Relaxed structures: GeBi2Sb2Se7

In GeBi2Sb2Se7, one Bi atom in 6 (site 1 of 2) was replaced by Mg, Sn or Pb. All runs used one cell of 36 atoms, in which the atoms and the lattice relaxed.

GeBi2Sb2Se7 (P3m1), relaxed in rVV10:
{"group": "P3m1", "cell": {"a": 4.161, "c": 22.463}, "sites": [["Bi", "1b", "1/3", "2/3", 0.6578], ["Bi", "1b", "1/3", "2/3", 0.9161], ["Ge", "1a", 0, 0, 0.4965], ["Sb", "1c", "2/3", "1/3", 0.0891], ["Sb", "1c", "2/3", "1/3", 0.3396], ["Se", "1a", 0, 0, 0.0048], ["Se", "1a", 0, 0, 0.2707], ["Se", "1a", 0, 0, 0.73], ["Se", "1b", "1/3", "2/3", 0.1582], ["Se", "1b", "1/3", "2/3", 0.4251], ["Se", "1c", "2/3", "1/3", 0.5682], ["Se", "1c", "2/3", "1/3", 0.8437]]}

Sn substituting for Bi (site 1 of 2) in GeBi2Sb2Se7 (P3m1), 1 in 6, spin-polarized, relaxed in rVV10:
{"group": "P31m", "cell": {"a": 7.188, "c": 22.42}, "sites": [["Bi", "1a", 0, 0, 0.6596], ["Bi", "2b", "1/3", "2/3", 0.6586], ["Bi", "2b", "1/3", "2/3", 0.9152], ["Ge", "3c", 0, 0.3326, 0.4966], ["Sb", "3c", 0, 0.6655, 0.0879], ["Sb", "3c", 0, 0.6661, 0.3386], ["Se", "1a", 0, 0, 0.1585], ["Se", "1a", 0, 0, 0.4253], ["Se", "2b", "1/3", "2/3", 0.1578], ["Se", "2b", "1/3", "2/3", 0.425], ["Se", "3c", 0, 0.3337, 0.0049], ["Se", "3c", 0, 0.3338, 0.2696], ["Se", "3c", 0, 0.3347, 0.7313], ["Se", "3c", 0, 0.6667, 0.5684], ["Se", "3c", 0, 0.6741, 0.8447], ["Sn", "1a", 0, 0, 0.917]]}
